Relaxed structures: NbS2

In a sheet of NbS2, every S atom was replaced by O, Se or Te. Each began in the structure of NbS2, and the atoms and the in-plane lattice relaxed within its symmetry.

A sheet of NbS2, relaxed in revPBE (GPAW):
3
Lattice="3.3641 0 0 -1.682 2.9134 0 0 0 16.1287" pbc="T T F"
S 0 1.942 6.5
Nb 0 0 8.063
S 0 1.942 9.626

A sheet of NbS2, relaxed in LDA (SIESTA):
3
Lattice="3.2874 0 0 -1.6437 2.8469 0 0 0 16.1287" pbc="T T F"
S 0 1.898 6.504
Nb 0 0 8.063
S 0 1.898 9.621

A sheet of NbTe2, relaxed in PBE (VASP):
3
Lattice="3.6899 0 0 -1.845 3.1955 0 0 0 16.603" pbc="T T F"
Te 0 2.13 6.458
Nb 0 0 8.302
Te 0 2.13 10.145

A sheet of NbTe2, relaxed in revPBE (GPAW):
3
Lattice="3.7105 0 0 -1.8552 3.2134 0 0 0 16.603" pbc="T T F"
Te 0 2.142 6.461
Nb 0 0 8.302
Te 0 2.142 10.142

A sheet of NbTe2, relaxed in r2SCAN+rVV10 (VASP):
3
Lattice="3.7013 0 0 -1.8507 3.2054 0 0 0 16.603" pbc="T T F"
Te 0 2.137 6.473
Nb 0 0 8.302
Te 0 2.137 10.13

A sheet of NbTe2, relaxed in LDA (SIESTA):
3
Lattice="3.6254 0 0 -1.8127 3.1397 0 0 0 16.603" pbc="T T F"
Te 0 2.093 6.457
Nb 0 0 8.302
Te 0 2.093 10.146

A sheet of NbSe2, held on the lattice of NbS2, relaxed in PBE (VASP):
3
Lattice="3.3447 0 0 -1.6724 2.8966 0 0 0 16.1287" pbc="T T F"
Se 0 1.931 6.338
Nb 0 0 8.063
Se 0 1.931 9.787
